Relaxed structures: LaOBr

In LaOBr, every La atom was replaced by Sb, Ce or Bi. Each began in the structure of LaOBr, and the atoms and the lattice relaxed within its symmetry.

LaOBr (P4/nmm), relaxed in PBEsol (our DFT code):
{"group": "P4/nmm", "origin": 2, "cell": {"a": 4.111, "c": 7.357}, "sites": [["Br", "2c", 0.25, 0.25, 0.3637], ["La", "2c", 0.25, 0.25, 0.8381], ["O", "2a", 0.25, 0.75, 0]]}

LaOBr (P4/nmm), relaxed in PBEsol+U (VASP):
{"group": "P4/nmm", "origin": 2, "cell": {"a": 4.11, "c": 7.343}, "sites": [["Br", "2c", 0.25, 0.25, 0.364], ["La", "2c", 0.25, 0.25, 0.8379], ["O", "2a", 0.25, 0.75, 0]]}

LaOBr (P4/nmm), relaxed in HSEsol (VASP):
{"group": "P4/nmm", "origin": 2, "cell": {"a": 4.105, "c": 7.386}, "sites": [["Br", "2c", 0.25, 0.25, 0.3626], ["La", "2c", 0.25, 0.25, 0.8394], ["O", "2a", 0.25, 0.75, 0]]}

SbOBr (P4/nmm), unstable to distortion according to a learned potential, relaxed in PBEsol (our DFT code):
{"group": "P4/nmm", "origin": 2, "cell": {"a": 3.793, "c": 8.387}, "sites": [["Br", "2c", 0.25, 0.25, 0.3287], ["O", "2a", 0.25, 0.75, 0], ["Sb", "2c", 0.25, 0.25, 0.8549]]}

SbOBr (P4/nmm), unstable to distortion according to a learned potential, relaxed in PBEsol+U (VASP):
{"group": "P4/nmm", "origin": 2, "cell": {"a": 3.787, "c": 8.336}, "sites": [["Br", "2c", 0.25, 0.25, 0.3302], ["O", "2a", 0.25, 0.75, 0], ["Sb", "2c", 0.25, 0.25, 0.8542]]}

SbOBr (P4/nmm), unstable to distortion according to a learned potential, relaxed in r2SCAN (our DFT code):
{"group": "P4/nmm", "origin": 2, "cell": {"a": 3.812, "c": 8.576}, "sites": [["Br", "2c", 0.25, 0.25, 0.3249], ["O", "2a", 0.25, 0.75, 0], ["Sb", "2c", 0.25, 0.25, 0.859]]}

SbOBr (P4/nmm), unstable to distortion according to a learned potential, relaxed in HSE06 (our DFT code) (doubtful: it relaxed to a cell whose proportions differ from the given one's by over 8%):
{"group": "P4/nmm", "origin": 2, "cell": {"a": 3.793, "c": 9.275}, "sites": [["Br", "2c", 0.25, 0.25, 0.3004], ["O", "2a", 0.25, 0.75, 0], ["Sb", "2c", 0.25, 0.25, 0.8701]]}

SbOBr (P4/nmm), unstable to distortion according to a learned potential, relaxed in HSEsol (VASP):
{"group": "P4/nmm", "origin": 2, "cell": {"a": 3.761, "c": 8.437}, "sites": [["Br", "2c", 0.25, 0.25, 0.3246], ["O", "2a", 0.25, 0.75, 0], ["Sb", "2c", 0.25, 0.25, 0.8578]]}

CeOBr (P4/nmm), spin-polarized, relaxed in PBEsol (our DFT code):
{"group": "P4/nmm", "origin": 2, "cell": {"a": 3.978, "c": 7.673}, "sites": [["Br", "2c", 0.25, 0.25, 0.3556], ["Ce", "2c", 0.25, 0.25, 0.8422], ["O", "2a", 0.25, 0.75, 0]]}

CeOBr (P4/nmm), spin-polarized, relaxed in PBEsol+U (VASP):
{"group": "P4/nmm", "origin": 2, "cell": {"a": 4.097, "c": 7.317}, "sites": [["Br", "2c", 0.25, 0.25, 0.3651], ["Ce", "2c", 0.25, 0.25, 0.8365], ["O", "2a", 0.25, 0.75, 0]]}

CeOBr (P4/nmm), spin-polarized, relaxed in r2SCAN (our DFT code):
{"group": "P4/nmm", "origin": 2, "cell": {"a": 4.074, "c": 7.829}, "sites": [["Br", "2c", 0.25, 0.25, 0.3499], ["Ce", "2c", 0.25, 0.25, 0.8481], ["O", "2a", 0.25, 0.75, 0]]}

BiOBr (P4/nmm), unstable to distortion according to a learned potential, relaxed in PBEsol (our DFT code):
{"group": "P4/nmm", "origin": 2, "cell": {"a": 3.905, "c": 8.304}, "sites": [["Bi", "2c", 0.25, 0.25, 0.849], ["Br", "2c", 0.25, 0.25, 0.3372], ["O", "2a", 0.25, 0.75, 0]]}

BiOBr (P4/nmm), unstable to distortion according to a learned potential, relaxed in PBEsol+U (VASP):
{"group": "P4/nmm", "origin": 2, "cell": {"a": 3.907, "c": 8.244}, "sites": [["Bi", "2c", 0.25, 0.25, 0.8477], ["Br", "2c", 0.25, 0.25, 0.3392], ["O", "2a", 0.25, 0.75, 0]]}

BiOBr (P4/nmm), unstable to distortion according to a learned potential, relaxed in r2SCAN (our DFT code):
{"group": "P4/nmm", "origin": 2, "cell": {"a": 3.925, "c": 8.539}, "sites": [["Bi", "2c", 0.25, 0.25, 0.854], ["Br", "2c", 0.25, 0.25, 0.3314], ["O", "2a", 0.25, 0.75, 0]]}

BiOBr (P4/nmm), unstable to distortion according to a learned potential, relaxed in HSE06 (our DFT code) (doubtful: it relaxed to a cell whose proportions differ from the given one's by over 8%):
{"group": "P4/nmm", "origin": 2, "cell": {"a": 3.904, "c": 9.124}, "sites": [["Bi", "2c", 0.25, 0.25, 0.8638], ["Br", "2c", 0.25, 0.25, 0.3113], ["O", "2a", 0.25, 0.75, 0]]}

BiOBr (P4/nmm), unstable to distortion according to a learned potential, relaxed in HSEsol (VASP):
{"group": "P4/nmm", "origin": 2, "cell": {"a": 3.88, "c": 8.342}, "sites": [["Bi", "2c", 0.25, 0.25, 0.8516], ["Br", "2c", 0.25, 0.25, 0.3339], ["O", "2a", 0.25, 0.75, 0]]}
